Relaxed structures: Co2Ni2GeSi3

Biaxial strain was applied to Co2Ni2GeSi3 in the (001) plane. Positive strain is tensile. Indices refer to the conventional cell of the ordered crystal (Pm). The atoms and the rest of the lattice relaxed, so that the only stress is the imposed one.

Co2Ni2GeSi3 (Pm), -3% biaxial strain in the (001) plane, relaxed in PBE (VASP):
{"group": "Pm", "cell": {"a": 5.098, "b": 3.116, "c": 6.023, "beta": 90.12}, "sites": [["Co", "1a", 0.0078, 0, 0.8114], ["Co", "1b", 0.4929, 0.5, 0.296], ["Ge", "1b", 0.8164, 0.5, 0.5694], ["Ni", "1a", 0.498, 0, 0.7011], ["Ni", "1b", 0.9956, 0.5, 0.1927], ["Si", "1a", 0.1953, 0, 0.4273], ["Si", "1a", 0.6832, 0, 0.0686], ["Si", "1b", 0.3106, 0.5, 0.9334]]}

Co2Ni2GeSi3 (Pm), -1.5% biaxial strain in the (001) plane, relaxed in PBE (VASP):
{"group": "Pm", "cell": {"a": 5.177, "b": 3.165, "c": 5.931, "beta": 90.03}, "sites": [["Co", "1a", 0.0092, 0, 0.8125], ["Co", "1b", 0.4922, 0.5, 0.2979], ["Ge", "1b", 0.8166, 0.5, 0.5723], ["Ni", "1a", 0.4983, 0, 0.6988], ["Ni", "1b", 0.9954, 0.5, 0.1912], ["Si", "1a", 0.1937, 0, 0.4251], ["Si", "1a", 0.6827, 0, 0.0709], ["Si", "1b", 0.3118, 0.5, 0.9312]]}

Co2Ni2GeSi3 (Pm), +1.5% biaxial strain in the (001) plane, relaxed in PBE (VASP):
{"group": "Pm", "cell": {"a": 5.335, "b": 3.261, "c": 5.766, "beta": 90.14}, "sites": [["Co", "1a", 0.0112, 0, 0.1861], ["Co", "1b", 0.4916, 0.5, 0.6993], ["Ge", "1b", 0.816, 0.5, 0.4219], ["Ni", "1a", 0.4979, 0, 0.3048], ["Ni", "1b", 0.9956, 0.5, 0.8109], ["Si", "1a", 0.1916, 0, 0.5792], ["Si", "1a", 0.6828, 0, 0.9247], ["Si", "1b", 0.3133, 0.5, 0.0731]]}

Co2Ni2GeSi3 (Pm), +3% biaxial strain in the (001) plane, relaxed in PBE (VASP) (doubtful):
{"group": "Pm", "cell": {"a": 5.414, "b": 3.309, "c": 5.688, "beta": 90.21}, "sites": [["Co", "1a", 0.0119, 0, 0.1855], ["Co", "1b", 0.4916, 0.5, 0.6983], ["Ge", "1b", 0.8153, 0.5, 0.4189], ["Ni", "1a", 0.4973, 0, 0.3062], ["Ni", "1b", 0.996, 0.5, 0.8118], ["Si", "1a", 0.191, 0, 0.5816], ["Si", "1a", 0.6831, 0, 0.9225], ["Si", "1b", 0.3137, 0.5, 0.0754]]}

Co2Ni2GeSi3 (Pm), +3% biaxial strain in the (001) plane, other dimensions held, relaxed in PBE (VASP):
{"group": "Pm", "cell": {"a": 5.414, "b": 3.309, "c": 5.846, "beta": 90.06}, "sites": [["Co", "1a", 0.0098, 0, 0.1869], ["Co", "1b", 0.493, 0.5, 0.7014], ["Ge", "1b", 0.8146, 0.5, 0.4219], ["Ni", "1a", 0.496, 0, 0.3031], ["Ni", "1b", 0.9975, 0.5, 0.8097], ["Si", "1a", 0.1935, 0, 0.5792], ["Si", "1a", 0.6842, 0, 0.9248], ["Si", "1b", 0.3114, 0.5, 0.073]]}
